Relaxed structures: GaSb3SeTe5

In GaSb3SeTe5, a fraction x of the Sb atoms was replaced by Sc. Every composition used one cell of 10 atoms with 3 of these sites, and the atoms and the lattice relaxed.

GaSb3SeTe5 (Pm), relaxed in PBE (Quantum ESPRESSO):
{"group": "Pm", "cell": {"a": 7.396, "b": 4.197, "c": 10.543, "beta": 100.7}, "sites": [["Ga", "1a", 0.5605, 0, 0.7865], ["Sb", "1a", 0.3869, 0, 0.175], ["Sb", "1b", 0.102, 0.5, 0.83], ["Sb", "1b", 0.9039, 0.5, 0.1898], ["Se", "1a", 0.0286, 0, 0.014], ["Te", "1a", 0.2112, 0, 0.6512], ["Te", "1a", 0.7784, 0, 0.3527], ["Te", "1b", 0.2848, 0.5, 0.3502], ["Te", "1b", 0.5237, 0.5, 0.9805], ["Te", "1b", 0.72, 0.5, 0.6701]]}
